Relaxed structures: Bi2ScAlO6

In Bi2ScAlO6, every Bi atom was replaced by Y, In or Lu. Each began in the structure of Bi2ScAlO6, and the atoms and the lattice relaxed within its symmetry.

In2ScAlO6 (P4/mmm), unstable to distortion according to a learned potential, relaxed in PBEsol (VASP):
{"group": "P4/mmm", "cell": {"a": 3.873, "c": 7.635}, "sites": [["Al", "1a", 0, 0, 0], ["In", "2h", 0.5, 0.5, 0.2332], ["O", "2e", 0, 0.5, 0.5], ["O", "2f", 0, 0.5, 0], ["O", "2g", 0, 0, 0.2337], ["Sc", "1b", 0, 0, 0.5]]}

In2ScAlO6 (P4/mmm), held on the lattice of Bi2ScAlO6, relaxed in PBEsol (VASP):
{"group": "P4/mmm", "cell": {"a": 3.921, "c": 7.701}, "sites": [["Al", "1a", 0, 0, 0], ["In", "2h", 0.5, 0.5, 0.2315], ["O", "2e", 0, 0.5, 0.5], ["O", "2f", 0, 0.5, 0], ["O", "2g", 0, 0, 0.2331], ["Sc", "1b", 0, 0, 0.5]]}
